La2Y2PtCu3 (Cm)

La2Y2PtCu3 was derived from Y4PtCu3 (Pmm2) by replacing 50% of the Y by La in an ordered pattern, then rearranging the Y and La atoms into a pattern of space group Cm.

Method
We optimised the atoms and lattice with plane-wave r2SCAN in our DFT code, keeping the symmetry. We then ran the hybrid HSE06 (our DFT code) on the result. For comparison we relaxed it with PBEsol (our DFT code).

Computing times, on virtual CPUs of a shared AMD EPYC server
Method | k-points | One run
r2SCAN (our DFT code) | 6×6×6 | 2.2 min on 4 CPUs
r2SCAN (VASP) | 6×6×6 | not given
PBEsol (our DFT code) | 6×6×6 | 3 min on 2 CPUs
r2SCAN+SOC (our DFT code) | 6×6×6 | 4 min on 12 CPUs
HSE06 (our DFT code) | 6×6×6 | 2.7 min on 16 CPUs
One run is the wall time to compute the 16-atom cell from scratch, at fixed geometry with those k-points, plus any analysis of its bands, orbitals and charges, which differs between methods.

HSE06 tends to make a metal's bands too wide and its moments too large, so a GGA is often nearer to measurement. The density of states is a broadened average over interpolated bands, and can be 20% or more from the value at the Fermi level itself. The k-mesh alone can make changes of about 3% in the density of states, so its trend here is hardly resolved.

Structure
The crystal is monoclinic (Cm). Its primitive cell in extended XYZ format, in Å:
16
Lattice="-3.8977 4.524 -0.0025 -3.8977 -4.524 0.0025 3.8977 -0.006 10.6281" pbc="T T T"
Cu 0.04 2.259 6.067
Cu -0.04 -2.265 6.07
Cu -5.847 0.002 2.151
Cu -1.949 -0.003 2.061
Cu -1.949 -2.263 0.743
Cu -1.949 2.258 0.676
Y -3.879 -0.007 10.608
Y -0.018 -0.007 10.608
Y 1.949 0.012 5.473
Y -1.949 -2.286 8.308
La -3.909 -2.261 2.958
La -3.886 2.262 2.956
La -1.949 -0.011 5.351
La -1.949 2.27 8.334
Pt -0.003 -0.005 7.683
Pt -3.895 -0.005 7.683

Stability
At 0 K, the machine-learned potential MACE-MPA-0 finds no imaginary vibration in a supercell of 64 atoms. In r2SCAN another ordering, of space group Pmm2, lies 3 meV/atom lower.

Properties
Formation energy (eV/atom): r2SCAN gives −0.482, PBEsol gives −0.428
Volume per atom (Å³): r2SCAN gives 23.43, PBEsol gives 22.47
Density of states within 0.4 eV of E_F (states/eV per atom): r2SCAN gives 0.81, HSE06 gives 0.69, PBEsol gives 0.86

It has no band gap in r2SCAN. It has none in HSE06 either.